Relaxed structures: NaLiCr2O4

In NaLiCr2O4, one Cr atom in 8 was replaced by Fe or Pb. All runs used one cell of 32 atoms, in which the atoms and the lattice relaxed.

Pb substituting for Cr in NaLiCr2O4 (P-1), 1 in 8, spin-polarized, relaxed in PBE:
32
Lattice="-0.8315 -3.0494 5.2138 5.2438 4.5604 0.0073 -6.0718 4.547 5.1835" pbc="T T T"
O 3.713 3.376 0.534
O 1.269 3.237 2.12
Na -0.374 1.534 2.59
Na 4.791 3.035 2.586
O -2.095 2.984 3.164
O 3.188 4.592 3.278
O 3.187 1.592 3.54
Cr 1.977 0.01 3.945
Cr 1.99 6.072 3.903
Cr 1.988 3.102 3.982
O -4.486 2.969 4.609
O 0.763 1.568 4.679
O 0.759 4.591 4.65
Li -1.043 0.089 5.09
Li 4.326 1.552 5.158
Li -0.791 3.008 5.225
Li -0.521 6.041 5.186
O -2.371 4.19 5.615
O -2.451 1.428 5.756
O 2.789 3.108 5.826
Cr 1.594 1.599 6.545
Cr -3.662 2.922 6.461
Cr 1.576 4.534 6.502
Pb -3.515 6.046 6.456
O -4.868 1.456 7.133
O 0.396 3.06 7.204
O -4.846 4.35 7.225
Na -1.287 1.524 7.827
Na -1.272 4.5 7.835
O -2.95 2.982 8.435
Cr -4.102 1.408 9.047
O -5.328 2.947 9.625
